Relaxed structures from a DFT study of InAs (F-43m) with Zn on 1.56% of the In sites (2.8×10²⁰ cm⁻³); periodic array of neutral dopants, at the undoped r2SCAN+rVV10 lattice

They can include metastable forms, forms that only their symmetry keeps from distorting, and reference structures, such as a clean host or a free molecule. Many lattices were held, and may come from another functional.

A doped cell (64 As, 63 In and 1 Zn atoms), relaxed in r2SCAN on the undoped crystal's lattice:
128
Lattice="0 12.1647 12.1647 12.1647 0 12.1647 12.1647 12.1647 0" pbc="T T T"
Zn 0 0 0
In 3.001 3.001 0.031
In 6.082 6.082 0.002
In 9.164 9.164 0.031
As 1.43 1.43 1.43
As 10.735 10.735 1.43
As 4.552 4.552 1.511
As 7.612 7.612 1.511
In 3.001 0.031 3.001
In 0.031 3.001 3.001
In 6.076 3.042 3.042
In 3.042 6.076 3.042
In 9.123 6.089 3.042
In 6.089 9.123 3.042
In 12.134 9.164 3.001
In 9.164 12.134 3.001
As 13.684 10.645 4.547
As 10.645 13.684 4.547
As 4.552 1.511 4.552
As 1.511 4.552 4.552
As 7.604 4.561 4.561
As 4.561 7.604 4.561
As 10.653 7.612 4.552
As 7.612 10.653 4.552
In 6.082 0.002 6.082
In 3.042 3.042 6.076
In 9.123 3.042 6.089
In 0.002 6.082 6.082
In 6.082 6.082 6.082
In 12.162 6.082 6.082
In 3.042 9.123 6.089
In 9.123 9.123 6.076
In 15.2 9.13 6.074
In 6.082 12.162 6.082
In 12.165 12.165 6.068
In 9.13 15.2 6.074
As 7.612 1.511 7.612
As 4.561 4.561 7.604
As 10.653 4.552 7.612
As 1.511 7.612 7.612
As 7.604 7.604 7.604
As 13.687 7.602 7.602
As 10.645 10.645 7.6
As 16.727 10.642 7.602
As 4.552 10.653 7.612
As 7.602 13.687 7.602
As 13.684 13.684 7.6
As 10.642 16.727 7.602
In 6.089 3.042 9.123
In 3.042 6.089 9.123
In 9.123 6.076 9.123
In 15.2 6.074 9.13
In 6.076 9.123 9.123
In 12.163 9.122 9.122
In 18.255 9.13 9.13
In 9.122 12.163 9.122
In 15.207 12.166 9.122
In 6.074 15.2 9.13
In 12.166 15.207 9.122
In 9.13 18.255 9.13
In 9.164 0.031 9.164
In 12.134 3.001 9.164
In 0.031 9.164 9.164
In 3.001 12.134 9.164
As 13.684 4.547 10.645
As 10.645 7.6 10.645
As 16.727 7.602 10.642
As 7.6 10.645 10.645
As 13.686 10.644 10.644
As 19.782 10.645 10.645
As 4.547 13.684 10.645
As 10.644 13.686 10.644
As 16.73 13.684 10.645
As 7.602 16.727 10.642
As 13.684 16.73 10.645
As 10.645 19.782 10.645
As 10.735 1.43 10.735
As 7.612 4.552 10.653
As 4.552 7.612 10.653
As 1.43 10.735 10.735
In 9.164 3.001 12.134
In 3.001 9.164 12.134
In 6.082 6.082 12.162
In 12.165 6.068 12.165
In 9.122 9.122 12.163
In 15.207 9.122 12.166
In 6.068 12.165 12.165
In 12.165 12.165 12.165
In 18.261 12.165 12.165
In 9.122 15.207 12.166
In 15.207 15.207 12.163
In 12.165 18.261 12.165
As 10.645 4.547 13.684
As 7.602 7.602 13.687
As 13.684 7.6 13.684
As 4.547 10.645 13.684
As 10.644 10.644 13.686
As 16.73 10.645 13.684
As 7.6 13.684 13.684
As 13.686 13.686 13.686
As 19.782 13.684 13.684
As 10.645 16.73 13.684
As 16.727 16.727 13.687
As 13.684 19.782 13.684
In 9.13 6.074 15.2
In 6.074 9.13 15.2
In 12.166 9.122 15.207
In 9.122 12.166 15.207
In 15.207 12.163 15.207
In 12.163 15.207 15.207
In 18.255 15.2 15.2
In 15.2 18.255 15.2
As 10.642 7.602 16.727
As 7.602 10.642 16.727
As 13.684 10.645 16.73
As 10.645 13.684 16.73
As 16.727 13.687 16.727
As 13.687 16.727 16.727
As 19.768 16.726 16.726
As 16.726 19.768 16.726
In 18.247 18.247 18.247
In 9.13 9.13 18.255
In 12.165 12.165 18.261
In 15.2 15.2 18.255
As 10.645 10.645 19.782
As 13.684 13.684 19.782
As 16.726 16.726 19.768
As 19.768 19.768 19.768
